KHgBr3 (R-3c)

KHgBr3 was built from KAgBr3 (R3c) by replacing Ag by Li, then replacing Li by Hg.

We optimised the atoms and lattice with plane-wave PBE in GPAW, keeping the symmetry. We then ran vdW-DF-cx (VASP) on the result. For comparison we relaxed it with the machine-learned potential PET-OMat-S.

Computing times, on virtual CPUs of a shared server
Method | k-points | One run
PBE (GPAW) | 5×5×5 | 6.7 min on 2 CPUs
vdW-DF-cx (VASP) | 5×5×5 | not given
PET-OMat-S | n/a | under 1 s on 1 CPU
One run is the wall time to compute the 10-atom cell from scratch, at fixed geometry with those k-points, plus any analysis of its bands, orbitals and charges, which differs between methods.

A machine-learned potential finds that this structure, once disturbed, distorts and gains at least 43 meV per atom. Spin-orbit coupling is left out of the properties listed below, though the crystal holds Hg. The formation energy's elemental references include the Br2 molecule.

data_KHgBr3
_symmetry_space_group_name_H-M 'R-3c'
_symmetry_Int_Tables_number 167
_cell_length_a 7.943
_cell_length_b 7.943
_cell_length_c 18.688
_cell_angle_alpha 90
_cell_angle_beta 90
_cell_angle_gamma 120
loop_
_atom_site_label
_atom_site_fract_x
_atom_site_fract_y
_atom_site_fract_z
K1 0 0 0.25
Br1 0 0.5843 0.25
Hg1 0 0 0

K has 3 Br at 3.30 Å; Hg has 6 Br at 2.85 Å.

At 0 K, PET-OMat-S finds it unstable, with imaginary vibration at the zone centre (down to 59i cm⁻¹).

Property | Method and value
Band gap (eV) | PBE gives 0.31, vdW-DF-cx gives 0.19
Formation energy (eV/atom) | PBE gives −1.057, PET-OMat-S gives −1.067
Volume per atom (Å³) | PBE gives 34.03, PET-OMat-S gives 34.09
Harmonic-mean electron mass (m_e) | PBE gives 0.368

In PBE the gap is direct; the valence edge is mainly Br p and Hg d; the conduction edge is mainly Br p and Hg s. In VASP, PBE gives a band gap of 0.22 eV.